NbFeSi (Pnma)

The starting structure is Materials Project mp-1209887.

VASP relaxed the atoms and the lattice in PBE, with PBE PAW potentials (Si, Fe_pv, Nb_pv), a 520 eV cutoff, Gaussian smearing of 0.1 eV and 4×7×4 k-points along the computed cell's own vectors. The spins are collinear and spin–orbit coupling is left out, so no moment has an orbital part. An atom's moment is the part within a sphere round it, so the atoms' moments needn't add up to the cell's.

Computing times, on virtual CPUs of a shared Intel Xeon server
Method | k-points | Work | Runs | Total CPU time
PBE (VASP) | 4×7×4 | 1 cell of 12 atoms, relaxed | 5 | 5.4 h
A total includes any relaxation, mostly from another method's geometry, and further runs for band edges, spin states, other properties or references, whose cells and meshes can differ.

The PBE formation energy is against the pure elements, each relaxed by the same method, and has no fitted corrections. In a test on known compounds, such values lay typically 0.05 eV per atom from measured enthalpies, and over 0.18 in one case of ten. It doesn't show whether the crystal is stable against other compounds.

The crystal is orthorhombic (Pnma). Its 12-atom cell in extended XYZ format, in Å:
12
Lattice="6.2279 0 0 0 3.7352 0 0 0 7.0076" pbc="T T T"
Si 4.85 0.934 0.794
Si 1.378 2.801 6.214
Si 4.492 2.801 4.298
Si 1.736 0.934 2.71
Fe 4.025 0.934 3.038
Fe 2.203 2.801 3.969
Fe 5.317 2.801 6.542
Fe 0.911 0.934 0.465
Nb 3.202 0.934 5.689
Nb 3.026 2.801 1.319
Nb 6.14 2.801 2.185
Nb 0.088 0.934 4.823

Spin moments in μB, in the same order of atoms:
PBE: 0.00 0.00 0.00 0.00 0.00 0.00 0.00 0.00 0.00 0.00 0.00 0.00

Property | Method and value
Net spin moment of the 12-atom cell | PBE gives 0.00 μB
Formation energy | PBE gives −0.613 eV/atom
Volume | PBE gives 13.58 Å³ per atom

In PBE the state given has no atom with a moment of 0.1 μB or more, and no gap or one of under 0.1 eV. Its spins started with sizes of 3 μB on Fe. The crystal was first relaxed from a start with parallel spins, and two other patterns of signs were then tried at that geometry. Both ended with much the same moments as the first. An order that wasn't tried may lie lower. The relaxation kept the symmetry of the atoms and their starting spins. Any distortions of under 0.02 Å were then averaged out.